Relaxed structures: HfZrTi4N6

Shear strain was applied to HfZrTi4N6 between [001] and [010]. The strain is the decrease of the right angle between them, in hundredths of a radian. Indices refer to the conventional cell of the ordered crystal (C2). Only the atoms relaxed in the strained cells.

HfZrTi4N6 (C2), +1.12% shear strain between [001] and [010], relaxed in PBEsol (VASP):
12
Lattice="-0.9046 -4.5993 -2.4985 -0.8532 4.5895 -2.4985 5.299 0.0297 -0.0002" pbc="T T T"
N 1.326 -0.795 -3.698
N -1.288 0.78 -3.692
N 1.339 2.322 -3.735
Zr 3.073 -3.802 -2.5
Ti 0.435 -2.276 -2.498
Ti 3.092 -0.754 -2.496
Ti 0.45 0.78 -2.501
Ti 3.106 2.287 -2.5
Hf 0.467 3.828 -2.497
N -0.442 -0.808 -1.301
N 2.187 0.795 -1.303
N -0.421 2.312 -1.262

HfZrTi4N6 (C2), +2.25% shear strain between [001] and [010], relaxed in PBEsol (VASP):
12
Lattice="-0.9306 -4.6043 -2.4985 -0.8272 4.5845 -2.4985 5.299 0.0596 -0.0002" pbc="T T T"
N 1.322 -0.786 -3.699
N -1.285 0.775 -3.691
N 1.353 2.33 -3.735
Zr 3.051 -3.784 -2.502
Ti 0.424 -2.274 -2.497
Ti 3.088 -0.737 -2.494
Ti 0.455 0.783 -2.503
Ti 3.117 2.305 -2.5
Hf 0.488 3.831 -2.496
N -0.446 -0.812 -1.303
N 2.19 0.805 -1.302
N -0.408 2.31 -1.261

HfZrTi4N6 (C2), +3.38% shear strain between [001] and [010], relaxed in PBEsol (VASP):
12
Lattice="-0.9565 -4.6093 -2.4985 -0.8013 4.5796 -2.4985 5.299 0.0896 -0.0002" pbc="T T T"
N 1.318 -0.777 -3.699
N -1.281 0.769 -3.69
N 1.366 2.337 -3.735
Zr 3.028 -3.767 -2.504
Ti 0.413 -2.272 -2.497
Ti 3.084 -0.72 -2.492
Ti 0.46 0.786 -2.505
Ti 3.129 2.322 -2.5
Hf 0.51 3.834 -2.494
N -0.451 -0.816 -1.304
N 2.193 0.815 -1.301
N -0.394 2.308 -1.261
